Cr4Zn2CO (P-3m1)

This crystal was built from Cr4Zn2CN (P-3m1) by replacing N by O.

We optimised the atoms and lattice with plane-wave PBEsol in our DFT code, keeping the symmetry. For comparison we relaxed it with the hybrid HSE06 (our DFT code) and r2SCAN (our DFT code).

Computing times, on virtual CPUs of a shared AMD EPYC server
Method | k-points | One run
PBEsol (our DFT code) | 15×15×3 | 45 s on 1 CPU
r2SCAN (our DFT code) | 15×15×3 | 34 s on 1 CPU
MVS (VASP) | 15×15×3 | not given
HSE06 (our DFT code) | 12×12×3 | 42 s on 6 CPUs
One run is the wall time to compute the 8-atom cell from scratch, at fixed geometry with those k-points, plus any analysis of its bands, orbitals and charges, which differs between methods.

A machine-learned potential finds that this structure, once disturbed, distorts and gains at least 7 meV per atom. The properties listed below are for a state without spin. A further run found that under PBEsol a magnetic state lies lower, so the missing moment comes from the set-up and isn't that functional's prediction. Bulk Cr4Zn2CO was computed without spin, since parallel spins gain little or nothing in it. At its relaxed geometry under PBEsol, an antiparallel start keeps its moments and ends about 50 meV per magnetic atom lower, so the moment, gap and stability given are not the ground state's. The formation energy's elemental references include diamond-cubic C. HSE06 tends to make a metal's bands too wide and its moments too large, so a GGA is often nearer to measurement. The density of states is a broadened average over interpolated bands, and can be 20% or more from the value at the Fermi level itself.

The crystal is trigonal (P-3m1). Its primitive cell in JSON:
{"lattice_angstrom": [[2.6897, 0.0, 0.0], [-1.3448, 2.3293, 0.0], [0.0, 0.0, 13.3904]], "species": ["C", "O", "Cr", "Cr", "Cr", "Cr", "Zn", "Zn"], "fractional": [[0.0, 0.0, 0.0], [0.0, 0.0, 0.5], [0.3333, 0.6667, 0.0829], [0.6667, 0.3333, 0.9171], [0.3333, 0.6667, 0.4023], [0.6667, 0.3333, 0.5977], [0.3333, 0.6667, 0.756], [0.6667, 0.3333, 0.244]]}

Property | Method and value
Formation energy (eV/atom) | PBEsol gives −0.249, r2SCAN gives −0.123
Volume per atom (Å³) | PBEsol gives 10.49, HSE06 gives 10.62, r2SCAN gives 10.66
Bulk modulus (GPa) | PBEsol gives 198, r2SCAN gives 195
Density of states at E_F (states/eV per atom) | PBEsol gives 1.04, HSE06 gives 0.42, r2SCAN gives 0.87
Shear modulus (GPa) | PBEsol gives 115, r2SCAN gives 122

It has no band gap in PBEsol, and the states at the Fermi level are mainly Cr d. It has none in HSE06 either.

At 0 K, PBEsol finds no imaginary vibration at the zone centre.